Relaxed structures: Ag8Li

A uniaxial stress strained Ag8Li along [0001]. Positive strain is tensile. Indices refer to the conventional cell of the ordered crystal (P-3m1). On the cubic axes of the simpler crystal in which Li and Ag aren't told apart, [0001] is of the type <111>. The atoms and the rest of the lattice relaxed, so that the only stress is the imposed one.

Ag8Li (P-3m1), -0.75% uniaxial strain along [0001], relaxed in r2SCAN (VASP):
{"group": "P-3m1", "cell": {"a": 2.912, "c": 20.831}, "sites": [["Ag", "2c", 0, 0, 0.3311], ["Ag", "2d", "1/3", "2/3", 0.1049], ["Ag", "2d", "1/3", "2/3", 0.4438], ["Ag", "2d", "1/3", "2/3", 0.7811], ["Li", "1a", 0, 0, 0]]}

Ag8Li (P-3m1), -0.75% uniaxial strain along [0001], relaxed in PBEsol (Quantum ESPRESSO):
{"group": "P-3m1", "cell": {"a": 2.877, "c": 20.614}, "sites": [["Ag", "2c", 0, 0, 0.3313], ["Ag", "2d", "1/3", "2/3", 0.1056], ["Ag", "2d", "1/3", "2/3", 0.4438], ["Ag", "2d", "1/3", "2/3", 0.7808], ["Li", "1a", 0, 0, 0]]}

Ag8Li (P-3m1), -1.5% uniaxial strain along [0001], relaxed in r2SCAN (VASP):
{"group": "P-3m1", "cell": {"a": 2.918, "c": 20.673}, "sites": [["Ag", "2c", 0, 0, 0.331], ["Ag", "2d", "1/3", "2/3", 0.1046], ["Ag", "2d", "1/3", "2/3", 0.4437], ["Ag", "2d", "1/3", "2/3", 0.7814], ["Li", "1a", 0, 0, 0]]}

Ag8Li (P-3m1), -1.5% uniaxial strain along [0001], relaxed in PBEsol (Quantum ESPRESSO):
{"group": "P-3m1", "cell": {"a": 2.883, "c": 20.458}, "sites": [["Ag", "2c", 0, 0, 0.3312], ["Ag", "2d", "1/3", "2/3", 0.1052], ["Ag", "2d", "1/3", "2/3", 0.4438], ["Ag", "2d", "1/3", "2/3", 0.7811], ["Li", "1a", 0, 0, 0]]}

Ag8Li (P-3m1), -2.25% uniaxial strain along [0001], relaxed in r2SCAN (VASP):
{"group": "P-3m1", "cell": {"a": 2.924, "c": 20.516}, "sites": [["Ag", "2c", 0, 0, 0.3309], ["Ag", "2d", "1/3", "2/3", 0.1044], ["Ag", "2d", "1/3", "2/3", 0.4437], ["Ag", "2d", "1/3", "2/3", 0.7816], ["Li", "1a", 0, 0, 0]]}

Ag8Li (P-3m1), -2.25% uniaxial strain along [0001], relaxed in PBEsol (Quantum ESPRESSO):
{"group": "P-3m1", "cell": {"a": 2.889, "c": 20.302}, "sites": [["Ag", "2c", 0, 0, 0.331], ["Ag", "2d", "1/3", "2/3", 0.1049], ["Ag", "2d", "1/3", "2/3", 0.4437], ["Ag", "2d", "1/3", "2/3", 0.7814], ["Li", "1a", 0, 0, 0]]}

Ag8Li (P-3m1), -2.25% uniaxial strain along [0001], other dimensions held, relaxed in r2SCAN (VASP):
{"group": "P-3m1", "cell": {"a": 2.906, "c": 20.516}, "sites": [["Ag", "2c", 0, 0, 0.3306], ["Ag", "2d", "1/3", "2/3", 0.1038], ["Ag", "2d", "1/3", "2/3", 0.4436], ["Ag", "2d", "1/3", "2/3", 0.782], ["Li", "1a", 0, 0, 0]]}

Ag8Li (P-3m1), -2.25% uniaxial strain along [0001], other dimensions held, relaxed in PBEsol (Quantum ESPRESSO):
{"group": "P-3m1", "cell": {"a": 2.871, "c": 20.302}, "sites": [["Ag", "2c", 0, 0, 0.3308], ["Ag", "2d", "1/3", "2/3", 0.1044], ["Ag", "2d", "1/3", "2/3", 0.4437], ["Ag", "2d", "1/3", "2/3", 0.7818], ["Li", "1a", 0, 0, 0]]}
